Computed properties of TiNbPt4Al2 (P4/mmm)

TiNbPt4Al2 was built from TiTaRu4Al2 (P4/mmm; itself made from TaRu2Al by substitution) by replacing Ta by Nb, then replacing Ru by Pt.

PBE: plane-wave DFT (GPAW), gave the structure
PET-OMat-S: machine-learned potential, relaxed for itself
AM05: plane-wave DFT (VASP), relaxed for itself

Computing times, on virtual CPUs of a shared server
Method | k-points | One run
PBE (GPAW) | 9×9×6 | 2.2 min on 8 CPUs
AM05 (VASP) | 9×9×6 | not given
revTPSS (VASP) | 9×9×6 | not given
PET-OMat-S | n/a | under 1 s on 1 CPU
One run is the wall time to compute the 8-atom cell from scratch, at fixed geometry with those k-points, plus any analysis of its bands, orbitals and charges, which differs between methods.

The cell's proportions changed by 33% as it relaxed. The density of states is a broadened average over interpolated bands, and can be 20% or more from the value at the Fermi level itself.

The crystal is tetragonal (P4/mmm). Its primitive cell in fractional coordinates:
a, b, c = 4.052, 4.052, 7.589 Å; α, β, γ = 90°, 90°, 90°
Al 0 0 0.5
Al 0.5 0.5 0
Ti 0.5 0.5 0.5
Pt 0 0.5 0.2618
Pt 0 0.5 0.7382
Pt 0.5 0 0.7382
Pt 0.5 0 0.2618
Nb 0 0 0

Method | Formation energy (eV/atom) | Volume per atom (Å³) | Bulk modulus (GPa) | Density of states at E_F (states/eV per atom)
PBE | −0.777 | 15.57 | n/a | 0.86
PET-OMat-S | −0.808 | 15.55 | 189 | n/a
AM05 | n/a | 14.95 | n/a | 0.77

It has no band gap in PBE, and the states at the Fermi level are mainly Pt d and Ti d.

At 0 K, PET-OMat-S finds no imaginary vibration in a supercell of 32 atoms.